Relaxed structures: HfNi2Si2

In HfNi2Si2 at 3 GPa, every Hf atom was replaced by Co or La. Each began in the structure of HfNi2Si2, and the atoms and the lattice relaxed at 3 GPa within its symmetry.

CoNi2Si2 (I4/mmm), at 3 GPa, spin-polarized, relaxed in PBE (VASP):
{"group": "I4/mmm", "cell": {"a": 3.406, "c": 10.403}, "sites": [["Co", "2a", 0, 0, 0], ["Ni", "4d", 0, 0.5, 0.25], ["Si", "4e", 0, 0, 0.3927]]}

LaNi2Si2 (I4/mmm), at 3 GPa, relaxed in PBE (VASP) (doubtful):
{"group": "I4/mmm", "cell": {"a": 4.091, "c": 9.591}, "sites": [["La", "2a", 0, 0, 0], ["Ni", "4d", 0, 0.5, 0.25], ["Si", "4e", 0, 0, 0.3682]]}
